Cubic SnPtGe from first principles

This crystal was modelled from SnCoGe (F-43m) by replacing Co by Pt.

How was it computed?
The geometry is from r2SCAN (our DFT code, 500 eV cutoff) under symmetry constraints. Values from PBEsol (our DFT code) follow a separate relaxation.

Computing times, on virtual CPUs of a shared AMD EPYC server
Method | k-points | One run
r2SCAN (our DFT code) | 11×11×11 | 27 s on 1 CPU
PBEsol (our DFT code) | 11×11×11 | 20 s on 1 CPU
MS0 (VASP) | 11×11×11 | not given
revTPSS (VASP) | 11×11×11 | not given
HSE06 (our DFT code) | 9×9×9 | 27 s on 4 CPUs
HISS (our DFT code) | 9×9×9 | 28 s on 4 CPUs
RPA@r2SCAN (VASP) | n/a | not given
One run is the wall time to compute the 3-atom cell from scratch, at fixed geometry with those k-points, plus any analysis of its bands, orbitals and charges, which differs between methods. The RPA's time for a cell covers about twenty starts of its program, on the primitive cell and several k-meshes, which count as one run.

The plasma energy is the unscreened one, from the bands' slopes on the Fermi surface, which was sampled on a fine grid of its own, and not on the k-mesh. It is not the plasmon's energy, which is shifted by transitions between bands. Among metals that have been measured, Drude fits to optical data mostly come within 10% of such values for simple and noble metals. They are up to about 40% lower for transition metals and their compounds, and lower still for strongly correlated ones. Spin-orbit coupling can matter with Pt: in tests on metals with 5d elements, it lowered the plasma energy by 5% typically and 17% at most. The resistivity is only the part that phonons cause in a perfect, ordered crystal, by the Boltzmann equation with harmonic phonons and no thermal expansion. In tests, half of 74 compounds measured 1.1 to 2 times r2SCAN's value, or 1.2 to 2.1 times PBEsol's, in part from their defects. A quarter measured more, carbides often several times as much, and a few about a third less than was computed. Spin-orbit coupling is left out, and can matter with Pt: in tests with Ta, W, Re, Ir and Pt, leaving it out put the resistivity 4 to 36% low.

Where are the atoms?
The crystal is cubic (F-43m). Its primitive cell in POSCAR format:
SnPtGe
1.0
0 3.1322 3.1322
3.1322 0 3.1322
3.1322 3.1322 0
Pt Ge Sn
1 1 1
Direct
0 0 0
0.25 0.25 0.25
0.75 0.75 0.75

What does the calculation predict?
Property | Method and value
Formation energy (eV/atom) | r2SCAN gives −0.324, PBEsol gives −0.384
Volume per atom (Å³) | r2SCAN gives 20.49, PBEsol gives 20.29
Resistivity from phonons at 300 K (mean over directions), in μΩ cm | r2SCAN gives 18.7, PBEsol gives 18.9
Drude plasma energy (mean over directions), in eV | r2SCAN gives 5.90, PBEsol gives 5.91

It has no band gap in r2SCAN, and the states at the Fermi level are mainly Ge p, Sn p and Pt d. It has none in HSE06 or HISS either.

What is known of its stability?
At 0 K, r2SCAN finds no imaginary vibration in a supercell of 192 atoms, though the machine-learned potential PET-OMat-S finds almost no stiffness against one strain. The RPA's numerical error is about 5 meV per atom in a crystal with a clear gap and 15 in one without, or at times three times that, so it doesn't resolve smaller differences. In RPA@r2SCAN (VASP), at the r2SCAN geometry, this crystal's formation energy from the elements is −0.314 eV/atom.